Relaxed structures: GaAl2N3

A uniaxial stress strained GaAl2N3 along [100]. Positive strain is tensile. Indices refer to the conventional cell of the ordered crystal (Cm). On the hexagonal axes of the simpler crystal in which Al and Ga aren't told apart, [100] is of the type <10-12>. The atoms and the rest of the lattice relaxed, so that the only stress is the imposed one.

GaAl2N3 (Cm), +1% uniaxial strain along [100], relaxed in PBE (VASP):
{"group": "Cm", "cell": {"a": 11.692, "b": 3.151, "c": 7.459, "beta": 104.93}, "sites": [["Al", "2a", 0.11, 0, 0.2223], ["Al", "2a", 0.2791, 0.5, 0.5534], ["Al", "2a", 0.3888, 0, 0.2772], ["Al", "2a", 0.4442, 0, 0.8901], ["Ga", "2a", 0.0557, 0, 0.6087], ["Ga", "2a", 0.2234, 0.5, 0.9449], ["N", "2a", 0.0145, 0.5, 0.1525], ["N", "2a", 0.0682, 0.5, 0.7665], ["N", "2a", 0.1855, 0, 0.4821], ["N", "2a", 0.2378, 0, 0.1041], ["N", "2a", 0.3515, 0.5, 0.8144], ["N", "2a", 0.4014, 0.5, 0.4238]]}

GaAl2N3 (Cm), +2% uniaxial strain along [100], relaxed in PBE (VASP):
{"group": "Cm", "cell": {"a": 11.808, "b": 3.146, "c": 7.44, "beta": 105.01}, "sites": [["Al", "2a", 0.1102, 0, 0.222], ["Al", "2a", 0.2791, 0.5, 0.5531], ["Al", "2a", 0.3888, 0, 0.2767], ["Al", "2a", 0.4443, 0, 0.8898], ["Ga", "2a", 0.0556, 0, 0.608], ["Ga", "2a", 0.2234, 0.5, 0.9442], ["N", "2a", 0.0145, 0.5, 0.1529], ["N", "2a", 0.0682, 0.5, 0.7671], ["N", "2a", 0.1853, 0, 0.4825], ["N", "2a", 0.2379, 0, 0.1046], ["N", "2a", 0.3515, 0.5, 0.8147], ["N", "2a", 0.4013, 0.5, 0.4243]]}

GaAl2N3 (Cm), +3% uniaxial strain along [100], relaxed in PBE (VASP):
{"group": "Cm", "cell": {"a": 11.924, "b": 3.141, "c": 7.42, "beta": 105.1}, "sites": [["Al", "2a", 0.1104, 0, 0.2217], ["Al", "2a", 0.2791, 0.5, 0.5528], ["Al", "2a", 0.3888, 0, 0.2763], ["Al", "2a", 0.4445, 0, 0.8895], ["Ga", "2a", 0.0555, 0, 0.6074], ["Ga", "2a", 0.2233, 0.5, 0.9436], ["N", "2a", 0.0145, 0.5, 0.1533], ["N", "2a", 0.0682, 0.5, 0.7676], ["N", "2a", 0.1852, 0, 0.4829], ["N", "2a", 0.2379, 0, 0.1051], ["N", "2a", 0.3515, 0.5, 0.8151], ["N", "2a", 0.4012, 0.5, 0.4247]]}

GaAl2N3 (Cm), +3% uniaxial strain along [100], other dimensions held, relaxed in PBE (VASP):
{"group": "Cm", "cell": {"a": 11.924, "b": 3.157, "c": 7.492, "beta": 105.28}, "sites": [["Al", "2a", 0.1104, 0, 0.2219], ["Al", "2a", 0.2792, 0.5, 0.5529], ["Al", "2a", 0.3889, 0, 0.2766], ["Al", "2a", 0.4445, 0, 0.8896], ["Ga", "2a", 0.0557, 0, 0.6079], ["Ga", "2a", 0.2234, 0.5, 0.9441], ["N", "2a", 0.0143, 0.5, 0.1529], ["N", "2a", 0.0681, 0.5, 0.7673], ["N", "2a", 0.1852, 0, 0.4825], ["N", "2a", 0.2378, 0, 0.1049], ["N", "2a", 0.3514, 0.5, 0.8148], ["N", "2a", 0.4011, 0.5, 0.4245]]}
